Computed properties of Sc6Co3AsP2 (C2)

This crystal was modelled from Sc2CoAs (Amm2) by replacing 66.7% of the As by P in an ordered pattern.

Structure relaxed by r2SCAN in a DFT program. Relaxed separately: PBEsol and the machine-learned potential SevenNet-0.

Computing times, on virtual CPUs of a shared AMD EPYC server
Method | k-points | One run
r2SCAN | 7×5×5 | 4.3 min on 1 CPU
PBEsol | 7×5×5 | 2.4 min on 2 CPUs
r2SCAN+rVV10 | 7×5×5 | 1.8 min on 1 CPU
SevenNet-0 | n/a | under 1 s on 1 CPU
PBEsol+DMFT (w2dynamics) | 8×6×6 | not given
One run is the wall time to compute the 12-atom cell from scratch, at fixed geometry with those k-points, plus any analysis of its bands, orbitals and charges, which differs between methods. DMFT's k-points and times are for primitive cells, which can have fewer atoms, and one run covers its bands and all the iterations of its loop.

The properties listed below are for a state with no moment on Co. The formation energy's elemental references include orthorhombic P. The density of states is a broadened average over interpolated bands, and can be 20% or more from the value at the Fermi level itself.

Formation energy (eV/atom): r2SCAN gives −0.916, PBEsol gives −0.942, SevenNet-0 gives −0.901
Volume per atom (Å³): r2SCAN gives 16.73, PBEsol gives 16.27, SevenNet-0 gives 17.03
Bulk modulus (GPa): r2SCAN gives 114, PBEsol gives 115, SevenNet-0 gives 97
Density of states within 0.4 eV of E_F (states/eV per atom): r2SCAN gives 0.66, PBEsol gives 0.72
Shear modulus (GPa): r2SCAN gives 62, PBEsol gives 60, SevenNet-0 gives 26
Debye temperature from elasticity (K): r2SCAN gives 463, PBEsol gives 456, SevenNet-0 gives 306

It has no band gap in r2SCAN, and the states at the Fermi level are mainly Co d and Sc d. Dynamical mean-field theory (PBEsol+DMFT in w2dynamics; U = 7.3 eV and J = 0.88 eV on Co d; a static U of 2 eV on As p and 2 eV on P p) describes the paramagnet at 600 K. Such results depend on U and J, and some true Mott insulators stay metals. The paramagnet is a Fermi liquid. It has a mass enhancement of 1.3 and no large unscreened d moment.

At 0 K, PBEsol finds no imaginary vibration at the zone centre.

The crystal is monoclinic (C2). Its primitive cell in POSCAR format:
Sc6Co3AsP2
1.0
0 -3.8077 -3.5917
4.8984 3.8053 -1.7932
4.8984 -3.8053 1.7932
Sc Co P As
6 3 2 1
Direct
0 0.997 0.997
0.3321 0.658 0.3346
0.6679 0.3346 0.658
0.835 0.8814 0.5423
0.165 0.5423 0.8814
0.5 0.2167 0.2167
0 0.2854 0.2854
0.3224 0.9432 0.6095
0.6776 0.6095 0.9432
0.8339 0.5923 0.2555
0.1661 0.2555 0.5923
0.5 0.9286 0.9286